Relaxed structures: KRbH2

In KRbH2, one K atom in 8 was replaced by Na, Sr or Cs. All runs used one cell of 32 atoms, in which the atoms and the lattice relaxed.

KRbH2 (P4/mmm), relaxed in PBEsol (GPAW):
{"group": "P4/mmm", "cell": {"a": 4.073, "c": 5.765}, "sites": [["H", "1a", 0, 0, 0], ["H", "1d", 0.5, 0.5, 0.5], ["K", "1b", 0, 0, 0.5], ["Rb", "1c", 0.5, 0.5, 0]]}

Na substituting for K in KRbH2 (P4/mmm), 1 in 8, relaxed in r2SCAN (VASP):
{"group": "I4/mmm", "cell": {"a": 11.609, "c": 11.61}, "sites": [["H", "4d", 0, 0.5, 0.25], ["H", "4e", 0, 0, 0.2705], ["H", "8f", 0.25, 0.25, 0.25], ["H", "8i", 0, 0.2488, 0], ["H", "8j", 0, 0.2395, 0.5], ["K", "2a", 0, 0, 0], ["K", "4c", 0, 0.5, 0], ["K", "8h", 0.2463, 0.2463, 0.5], ["Na", "2b", 0, 0, 0.5], ["Rb", "16n", 0, 0.2479, 0.2522]]}

Na substituting for K in KRbH2 (P4/mmm), 1 in 8, relaxed in PBEsol (GPAW):
{"group": "I4/mmm", "cell": {"a": 11.45, "c": 11.452}, "sites": [["H", "4d", 0, 0.5, 0.25], ["H", "4e", 0, 0, 0.2688], ["H", "8f", 0.25, 0.25, 0.25], ["H", "8i", 0, 0.249, 0], ["H", "8j", 0, 0.2396, 0.5], ["K", "2a", 0, 0, 0], ["K", "4c", 0, 0.5, 0], ["K", "8h", 0.2465, 0.2465, 0.5], ["Na", "2b", 0, 0, 0.5], ["Rb", "16n", 0, 0.248, 0.252]]}

Sr substituting for K in KRbH2 (P4/mmm), 1 in 8, relaxed in r2SCAN (VASP):
{"group": "I4/mmm", "cell": {"a": 11.68, "c": 11.705}, "sites": [["H", "4d", 0, 0.5, 0.25], ["H", "4e", 0, 0, 0.2821], ["H", "8f", 0.25, 0.25, 0.25], ["H", "8i", 0, 0.2495, 0], ["H", "8j", 0, 0.2207, 0.5], ["K", "2a", 0, 0, 0], ["K", "4c", 0, 0.5, 0], ["K", "8h", 0.249, 0.249, 0], ["Rb", "16n", 0, 0.2505, 0.25], ["Sr", "2b", 0, 0, 0.5]]}

Sr substituting for K in KRbH2 (P4/mmm), 1 in 8, relaxed in PBEsol (GPAW):
{"group": "I4/mmm", "cell": {"a": 11.516, "c": 11.525}, "sites": [["H", "4d", 0, 0.5, 0.25], ["H", "4e", 0, 0, 0.2802], ["H", "8f", 0.25, 0.25, 0.25], ["H", "8i", 0, 0.2498, 0], ["H", "8j", 0, 0.2215, 0.5], ["K", "2a", 0, 0, 0], ["K", "4c", 0, 0.5, 0], ["K", "8h", 0.2489, 0.2489, 0], ["Rb", "16n", 0, 0.2505, 0.25], ["Sr", "2b", 0, 0, 0.5]]}

Cs substituting for K in KRbH2 (P4/mmm), 1 in 8, relaxed in r2SCAN (VASP):
{"group": "I4/mmm", "cell": {"a": 11.778, "c": 11.776}, "sites": [["Cs", "2b", 0, 0, 0.5], ["H", "4d", 0, 0.5, 0.25], ["H", "4e", 0, 0, 0.2363], ["H", "8f", 0.25, 0.25, 0.25], ["H", "8i", 0, 0.2496, 0], ["H", "8j", 0, 0.2633, 0.5], ["K", "2a", 0, 0, 0], ["K", "4c", 0, 0.5, 0], ["K", "8h", 0.2463, 0.2463, 0], ["Rb", "16n", 0, 0.2519, 0.2485]]}

Cs substituting for K in KRbH2 (P4/mmm), 1 in 8, relaxed in PBEsol (GPAW):
{"group": "I4/mmm", "cell": {"a": 11.604, "c": 11.602}, "sites": [["Cs", "2b", 0, 0, 0.5], ["H", "4d", 0, 0.5, 0.25], ["H", "4e", 0, 0, 0.237], ["H", "8f", 0.25, 0.25, 0.25], ["H", "8i", 0, 0.2497, 0], ["H", "8j", 0, 0.2627, 0.5], ["K", "2a", 0, 0, 0], ["K", "4c", 0, 0.5, 0], ["K", "8h", 0.2465, 0.2465, 0], ["Rb", "16n", 0, 0.2518, 0.2486]]}
